Tetragonal Mg4IrCu3 from first principles

The starting structure is a calculated one from the Alexandria database (agm005938808).

Method
We optimised the atoms and lattice with plane-wave r2SCAN in our DFT code, keeping the symmetry. For comparison we relaxed it with the hybrid HSE06 (our DFT code), PBEsol (our DFT code) and the machine-learned potential SevenNet-0.

Computing times, on virtual CPUs of a shared AMD EPYC server
Method | k-points | One run
r2SCAN (our DFT code) | 8×8×6 | 60 s on 1 CPU
r2SCAN (VASP) | 8×8×6 | not given
PBEsol (our DFT code) | 8×8×6 | 37 s on 1 CPU
r2SCAN+SOC (VASP) | 8×8×6 | not given
LAK (VASP) | 8×8×6 | not given
r2SCAN-L (VASP) | 8×8×6 | not given
HSE06 (our DFT code) | 7×7×5 | 45 s on 4 CPUs
SevenNet-0 | n/a | under 1 s on 1 CPU
One run is the wall time to compute the 8-atom cell from scratch, at fixed geometry with those k-points, plus any analysis of its bands, orbitals and charges, which differs between methods.

HSE06 tends to make a metal's bands too wide and its moments too large, so a GGA is often nearer to measurement. The density of states is a broadened average over interpolated bands, and can be 20% or more from the value at the Fermi level itself.

Properties
Property | r2SCAN | HSE06 | PBEsol | SevenNet-0
Formation energy (eV/atom) | −0.150 | −0.193 | −0.117 | −0.191
Volume per atom (Å³) | 15.03 | 15.40 | 14.92 | 15.43
Bulk modulus (GPa) | 92 | 84 | n/a | 87
Density of states at E_F (states/eV per atom) | 0.38 | 0.31 | 0.40 | n/a
Shear modulus (GPa) | 28 | n/a | n/a | 22
Debye temperature from elasticity (K) | 279 | n/a | n/a | 247
Highest phonon at Γ (cm⁻¹) | n/a | 323 | 318 | 298

It has no band gap in r2SCAN. It has none in HSE06 either.

Stability
At 0 K, SevenNet-0 finds no imaginary vibration in a supercell of 64 atoms.

Structure
data_Mg4IrCu3
_symmetry_space_group_name_H-M 'P4/mmm'
_symmetry_Int_Tables_number 123
_cell_length_a 4.418
_cell_length_b 4.418
_cell_length_c 6.161
_cell_angle_alpha 90
_cell_angle_beta 90
_cell_angle_gamma 90
loop_
_atom_site_label
_atom_site_fract_x
_atom_site_fract_y
_atom_site_fract_z
Mg1 0 0.5 0.2465
Cu1 0 0 0.5
Cu2 0.5 0.5 0
Cu3 0.5 0.5 0.5
Ir1 0 0 0